Relaxed structures: HfTiSi4

The amount of Ga in HfTiSi4 was varied, by putting it in place of one Si atom (site 3 of 4) in cells of 30, 12 and 6 atoms. In each cell the atoms and the lattice relaxed.

HfTiSi4 (Amm2), relaxed in LDA (GPAW):
{"group": "Amm2", "cell": {"a": 3.576, "b": 3.56, "c": 13.819}, "sites": [["Hf", "2a", 0, 0, 0.1052], ["Si", "2a", 0, 0, 0.4356], ["Si", "2a", 0, 0, 0.756], ["Si", "2b", 0.5, 0, 0.2557], ["Si", "2b", 0.5, 0, 0.5498], ["Ti", "2b", 0.5, 0, 0.8977]]}

HfTiSi4 (Amm2), relaxed in SCAN (VASP):
{"group": "Amm2", "cell": {"a": 3.593, "b": 3.583, "c": 14.033}, "sites": [["Hf", "2a", 0, 0, 0.8939], ["Si", "2a", 0, 0, 0.2447], ["Si", "2a", 0, 0, 0.5634], ["Si", "2b", 0.5, 0, 0.4507], ["Si", "2b", 0.5, 0, 0.7444], ["Ti", "2b", 0.5, 0, 0.103]]}

HfTiSi4 (Amm2), relaxed in optB88-vdW (CP2K):
{"group": "Amm2", "cell": {"a": 3.614, "b": 3.62, "c": 14.371}, "sites": [["Hf", "2a", 0, 0, 0.8926], ["Si", "2a", 0, 0, 0.2448], ["Si", "2a", 0, 0, 0.5621], ["Si", "2b", 0.5, 0, 0.4517], ["Si", "2b", 0.5, 0, 0.7443], ["Ti", "2b", 0.5, 0, 0.1045]]}

Ga substituting for Si (site 3 of 4) in HfTiSi4 (Amm2), 5% Ga, relaxed in PBEsol (VASP):
30
Lattice="-3.5976 -7.1866 0 3.599 -1.7973 6.951 -3.599 1.7973 6.951" pbc="T T T"
Ti -1.802 -3.596 1.419
Si -3.609 -7.176 3.392
Si -1.799 -5.393 3.393
Si -3.598 -3.593 3.393
Si -0.011 -3.605 3.394
Si -1.798 -1.797 3.394
Hf -3.601 -5.39 5.492
Hf 0.001 -5.39 5.496
Hf -3.595 -1.796 5.492
Hf -0.028 -1.799 5.518
Si -1.806 -7.199 6.239
Si 1.808 -3.582 6.239
Si -5.392 -3.585 6.259
Si -1.804 -3.601 6.259
Si -1.799 0 6.272
Si -0.007 -7.182 7.835
Si 0.009 -3.599 7.835
Si -3.598 -3.593 7.85
Si -3.594 0 7.864
Si -0.005 0.001 7.864
Ti -5.399 -5.356 8.348
Ti -1.798 -1.83 8.348
Ti -1.795 -5.388 8.37
Ti 1.8 -1.797 8.366
Si -1.799 -7.187 10.345
Si -3.587 -5.378 10.345
Si -1.798 -3.59 10.344
Si 0.012 -1.807 10.343
Ga -1.799 0 10.356
Hf -3.57 -7.184 12.469

Ga substituting for Si (site 3 of 4) in HfTiSi4 (Amm2), 5% Ga, relaxed in optB88-vdW (CP2K):
30
Lattice="-3.615 -7.2631 0 3.616 -1.8163 7.1891 -3.616 1.8163 7.1891" pbc="T T T"
Ti -1.811 -3.634 1.501
Si -3.631 -7.247 3.52
Si -1.806 -5.449 3.509
Si -3.615 -3.631 3.521
Si -0.014 -3.648 3.523
Si -1.807 -1.814 3.513
Hf -3.619 -5.446 5.651
Hf 0.001 -5.448 5.657
Hf -3.612 -1.816 5.651
Hf -0.029 -1.819 5.677
Si -1.817 -7.275 6.474
Si -5.419 -3.624 6.493
Si -1.812 -3.639 6.493
Si 1.818 -3.621 6.474
Si -1.808 0 6.506
Si -0.009 -7.256 8.067
Si -3.615 -3.631 8.083
Si 0.01 -3.639 8.067
Si -3.608 -0.001 8.103
Si -0.008 0.001 8.103
Ti -5.426 -5.41 8.663
Ti -1.804 -5.445 8.69
Ti -1.805 -1.853 8.663
Ti 1.808 -1.816 8.684
Si -1.807 -7.265 10.702
Si -3.601 -5.431 10.712
Si -1.808 -3.63 10.698
Si 0.016 -1.831 10.709
Ga -1.808 0 10.702
Hf -3.586 -7.26 12.866

Ga substituting for Si (site 3 of 4) in HfTiSi4 (Amm2), 12.5% Ga, relaxed in PBEsol (VASP):
12
Lattice="-3.608 -3.6109 0.0007 3.608 -3.6109 0.0007 0 1.8041 6.9371" pbc="T T T"
Si -0.018 -5.416 0.899
Si 0.018 -1.805 0.898
Ti -1.804 -3.576 1.392
Ti 1.804 -3.645 1.393
Si -0.003 -3.611 3.382
Si -1.804 -1.808 3.39
Ga 1.804 -1.805 3.405
Si 0.003 0 3.382
Hf 0.035 -5.418 5.515
Hf -0.035 -1.807 5.515
Si -1.804 -3.641 6.223
Si 1.804 -3.585 6.238

Ga substituting for Si (site 3 of 4) in HfTiSi4 (Amm2), 12.5% Ga, relaxed in optB88-vdW (CP2K):
12
Lattice="-3.6325 -3.6521 0.0002 3.6325 -3.6521 0.0002 0 1.8256 7.1512" pbc="T T T"
Si -0.022 -5.476 0.897
Si 0.022 -1.824 0.896
Ti 1.816 -3.689 1.46
Ti -1.816 -3.613 1.461
Si -0.007 -3.653 3.499
Si -1.816 -1.827 3.495
Ga 1.816 -1.836 3.5
Si 0.007 -0.001 3.499
Hf 0.038 -5.477 5.661
Hf -0.038 -1.825 5.661
Si -1.816 -3.681 6.431
Si 1.816 -3.622 6.451

Ga substituting for Si (site 3 of 4) in HfTiSi4 (Amm2), 25% Ga, relaxed in LDA (GPAW):
6
Lattice="0 -3.6105 0 -3.6061 0 0 0 1.8053 -6.9075" pbc="T T T"
Si 0 0 -6.008
Ti -1.803 -1.805 -5.552
Si 0 -1.805 -3.555
Ga -1.803 0 -3.508
Hf 0 0 -1.383
Si -1.803 -1.805 -0.716

Ga substituting for Si (site 3 of 4) in HfTiSi4 (Amm2), 25% Ga, relaxed in SCAN (VASP):
6
Lattice="0 -3.636 0 -3.6199 0 0 0 1.818 -6.9988" pbc="T T T"
Si 0 0 -6.101
Ti -1.81 -1.818 -5.614
Si 0 -1.818 -3.595
Ga -1.81 0 -3.551
Hf 0 0 -1.41
Si -1.81 -1.818 -0.726

Ga substituting for Si (site 3 of 4) in HfTiSi4 (Amm2), 25% Ga, relaxed in optB88-vdW (CP2K):
6
Lattice="0 -3.6805 0 -3.65 0 0 0 1.8402 -7.1478" pbc="T T T"
Si 0 0 -6.238
Ti -1.825 -1.84 -5.73
Si 0 -1.84 -3.665
Ga -1.825 0 -3.635
Hf 0 0 -1.448
Si -1.825 -1.84 -0.727
